Relaxed structures: TaMn2B4

In TaMn2B4, every Mn atom was replaced by Fe or Co. Each began in the structure of TaMn2B4, and the atoms and the lattice relaxed within its symmetry.

TaMn2B4 (Immm), spin-polarized, relaxed in PBEsol (VASP):
{"group": "Immm", "cell": {"a": 3.018, "b": 3.122, "c": 12.778}, "sites": [["B", "4i", 0, 0, 0.4275], ["B", "4j", 0, 0.5, 0.1477], ["Mn", "4j", 0, 0.5, 0.3128], ["Ta", "2a", 0, 0, 0]]}

TaCo2B4 (Immm), relaxed in PBEsol (VASP):
{"group": "Immm", "cell": {"a": 3.022, "b": 3.107, "c": 12.364}, "sites": [["B", "4i", 0, 0, 0.4246], ["B", "4j", 0, 0.5, 0.1522], ["Co", "4j", 0, 0.5, 0.3137], ["Ta", "2a", 0, 0, 0]]}
